Computed properties of Sr2FeCuO6 (Fm-3m)

Sr2FeCuO6 was modelled from Sr2FeCoO6 (R-3m) by replacing Co by Cu.

Method
PBEsol: plane-wave DFT (Quantum ESPRESSO), gave the structure
PBE+U: plane-wave DFT (GPAW; U = 3.3 eV on Co 3d, U = 5.0 eV on Cu 3d, U = 4.0 eV on Fe 3d), at the PBEsol geometry
PET-OMat-S: machine-learned potential, relaxed for itself
SCAN: meta-GGA DFT (GPAW), at the PBEsol geometry

Computing times, on virtual CPUs of a shared server
Method | k-points | One run
PBEsol (Quantum ESPRESSO) | 7×7×7 | not given
PBE+U (GPAW) | 7×7×7 | 6.1 min on 4 CPUs
SCAN (GPAW) | 7×7×7 | 11 min on 8 CPUs
PET-OMat-S | n/a | 1.2 s on 1 CPU
One run is the wall time to compute the 10-atom cell from scratch, at fixed geometry with those k-points, plus any analysis of its bands, orbitals and charges, which differs between methods.

The density of states is a broadened average over interpolated bands, and can be 20% or more from the value at the Fermi level itself. PBEsol often misses the gap of magnetic compounds like this one. The spins were started parallel, and another order may lie lower.

Structure
The crystal is cubic (Fm-3m). Its primitive cell in extended XYZ format, in Å:
10
Lattice="2.6915 1.5539 4.3952 -2.6915 1.5539 4.3952 0 -3.1079 4.3952" pbc="T T T"
O -1.379 -0.796 7.719
O 0 -1.592 5.467
O -1.379 0.796 5.467
O 1.379 0.796 5.467
O 0 1.592 7.719
O 1.379 -0.796 7.719
Fe 0 0 0
Cu 0 0 6.593
Sr 0 0 9.889
Sr 0 0 3.296

Properties
Property | Method and value
Formation energy (eV/atom) | PBEsol gives −1.793
Spin moment per atom (μB) | PBEsol gives 0.35, PBE+U gives 0.40, SCAN gives 0.49
Volume per atom (Å³) | PBEsol gives 11.03, PET-OMat-S gives 11.84
Bulk modulus (GPa) | PET-OMat-S gives 120
Density of states at E_F (states/eV per atom) | PBEsol gives 0.43, PBE+U gives 0.48, SCAN gives 0.32

It has no band gap in PBEsol, and the states at the Fermi level are mainly O p.

Stability
At 0 K, PET-OMat-S finds it unstable, with imaginary vibration at the zone centre (down to 64i cm⁻¹).